SnPbSi3Ge5 (Cm)

This crystal was modelled from Sn2Si3Ge5 (Cm; itself made from SiGe by substitution) by replacing 50% of the Sn by Pb in an ordered pattern.

Method
We optimised the atoms and lattice with plane-wave PBE in VASP, keeping the symmetry. We then ran rSCAN (VASP) on the result. For comparison we relaxed it with the machine-learned potential PET-OMat-S.

Computing times, on virtual CPUs of a shared server
Method | k-points | One run
PBE (VASP) | 7×7×7 | 4.1 min on 8 CPUs
rSCAN (VASP) | 7×7×7 | 8.7 min on 2 CPUs
PET-OMat-S | n/a | under 1 s on 1 CPU
One run is the wall time to compute the 10-atom cell from scratch, at fixed geometry with those k-points, plus any analysis of its bands, orbitals and charges, which differs between methods.

The density of states is a broadened average over interpolated bands, and can be 20% or more from the value at the Fermi level itself.

Properties
Property | Method and value
Formation energy (eV/atom) | PBE gives 0.120, PET-OMat-S gives 0.119
Volume per atom (Å³) | PBE gives 25.34, PET-OMat-S gives 25.36
Bulk modulus (GPa) | PET-OMat-S gives 55
Density of states within 0.4 eV of E_F (states/eV per atom) | PBE gives 0.10, rSCAN gives 0.06

It has no band gap in PBE. The tight-binding model GFN1-xTB has no result, as it failed a test of convergence.

Stability
At 0 K, PET-OMat-S finds no imaginary vibration in a supercell of 80 atoms. In PBE it is unstable against its elements.

Structure
data_SnPbSi3Ge5
_symmetry_space_group_name_H-M 'Cm'
_symmetry_Int_Tables_number 8
_cell_length_a 13.728
_cell_length_b 4.135
_cell_length_c 10.209
_cell_angle_alpha 90
_cell_angle_beta 119.03
_cell_angle_gamma 90
loop_
_atom_site_label
_atom_site_fract_x
_atom_site_fract_y
_atom_site_fract_z
Si1 0.3974 0 0.5967
Si2 0.1911 0 0.7836
Si3 0.6088 0 0.4197
Ge1 0.3795 0 0.8215
Ge2 0.8004 0 0.4638
Ge3 0.206 0 0.0294
Ge4 0.5936 0 0.6497
Ge5 0.0203 0 0.2824
Pb1 0.9979 0 0.9993
Sn1 0.8052 0 0.2038